Crystal record: TiIr (Pnma)

The starting structure is a calculated one from the Open Quantum Materials Database.

Method
r2SCAN: meta-GGA DFT, gave the structure
HSE06: hybrid DFT, relaxed for itself

Computing times, on virtual CPUs of a shared AMD EPYC server
Method | k-points | One run
r2SCAN | 7×8×7 | 56 s on 1 CPU
r2SCAN+rVV10 | 7×8×7 | 43 s on 1 CPU
HSE06 | 6×7×6 | 61 s on 6 CPUs
One run is the wall time to compute the 8-atom cell from scratch, at fixed geometry with those k-points, plus any analysis of its bands, orbitals and charges, which differs between methods.

The resistivity is only the part that phonons cause in a perfect, ordered crystal, by the Boltzmann equation with harmonic phonons and no thermal expansion. In tests, half of 74 compounds measured 1.1 to 2 times r2SCAN's value, or 1.2 to 2.1 times PBEsol's, in part from their defects. A quarter measured more, carbides often several times as much, and a few about a third less than was computed. Spin-orbit coupling is left out, and can matter with Ir: in tests with Ta, W, Re, Ir and Pt, leaving it out put the resistivity 4 to 36% low. With a mean free path under about 3 nm a real metal's resistivity begins to saturate. That is left out, and may be why PBEsol puts titanium's and vanadium's about 25% high. Vanadium's is 60% high in r2SCAN, which makes its coupling too strong. The mean over directions is the inverse of the mean conductivity, and is near a polycrystal's value. HSE06 tends to make a metal's bands too wide and its moments too large, so a GGA is often nearer to measurement.

Properties
Property | r2SCAN | HSE06
Formation energy (eV/atom) | −0.870 | −0.929
Volume per atom (Å³) | 15.14 | 15.01
Resistivity from phonons at 300 K (mean over directions), in μΩ cm | 52.7 | n/a

It has no band gap in r2SCAN, and the states at the Fermi level are mainly Ti d and Ir d. It has none in HSE06 either.

Stability
At 0 K, r2SCAN finds no imaginary vibration in a supercell of 96 atoms.

Structure
data_TiIr
_symmetry_space_group_name_H-M 'Pnma'
_symmetry_Int_Tables_number 62
_cell_length_a 5.23
_cell_length_b 4.374
_cell_length_c 5.294
_cell_angle_alpha 90
_cell_angle_beta 90
_cell_angle_gamma 90
loop_
_atom_site_label
_atom_site_fract_x
_atom_site_fract_y
_atom_site_fract_z
Ti1 0.1405 0.25 0.8713
Ir1 0.0825 0.25 0.3501